Computed properties of SnCdHg3S5 (R3m)

This crystal was modelled from MgCdHg3S5 (R3m; itself made from HgS by substitution) by replacing Mg by Sn.

Method
The geometry is from HSE06 (our DFT code, 420 eV cutoff) under symmetry constraints. Values from r2SCAN (our DFT code) and the machine-learned potential SevenNet-l3i5+D3(BJ) follow a separate relaxation.

Computing times, on virtual CPUs of a shared AMD EPYC server
Method | k-points | One run
HSE06 (our DFT code) | 4×4×4 | 2.8 min on 2 CPUs
r2SCAN (our DFT code) | 7×7×7 | 4.3 min on 1 CPU
TASK (VASP) | 7×7×7 | not given
rSCAN (VASP) | 7×7×7 | not given
DD-PBE0 (our DFT code) | 4×4×4 | 86 s on 2 CPUs
SevenNet-l3i5+D3(BJ) | n/a | under 1 s on 1 CPU
One run is the wall time to compute the 10-atom cell from scratch, at fixed geometry with those k-points, plus any analysis of its bands, orbitals and charges, which differs between methods. One run of DD-PBE0 (our DFT code) leaves out the run for its permittivity. Semilocal runs correct the energies, forces and stresses of HSE06 (our DFT code) for a coarse k-mesh, and a single run's time leaves them out.

A machine-learned potential finds that this structure, once disturbed, distorts and gains at least 39 meV per atom. Spin-orbit coupling is left out of the properties listed below, though the crystal holds Hg. The formation energy's elemental references include the S8 molecule. The HSE06 k-mesh is coarse, which can put its gap about 0.05 eV off.

Structure
The crystal is trigonal (R3m). Its primitive cell in fractional coordinates:
a, b, c = 4.194, 4.194, 18.097 Å; α, β, γ = 90°, 96.65°, 120°
Sn 0.9989 0.9995 0.9984
S 0.8861 0.943 0.8291
S 0.0918 0.5459 0.6377
S 0.3003 0.1501 0.4504
S 0.507 0.7535 0.2605
S 0.7134 0.3567 0.0702
Cd 0.3972 0.1986 0.5958
Hg 0.1891 0.5945 0.7836
Hg 0.6046 0.8023 0.4069
Hg 0.8116 0.4058 0.2174

Properties
Property | Method and value
Band gap (eV) | HSE06 gives 0.96, r2SCAN gives 0.46
Formation energy (eV/atom) | HSE06 gives −0.317, r2SCAN gives −0.321, SevenNet-l3i5+D3(BJ) gives −0.315
Volume per atom (Å³) | HSE06 gives 27.32, r2SCAN gives 27.30, SevenNet-l3i5+D3(BJ) gives 27.29
Harmonic-mean electron mass (m_e) | r2SCAN gives 0.126

Local-orbital BLYP in the program SIESTA disagrees on the volume per atom, giving 30.54 Å³. LDA in the program VASP disagrees on the band gap, giving 0.17 eV.

Stability
At 0 K, HSE06 finds a vibration that is very soft or unstable.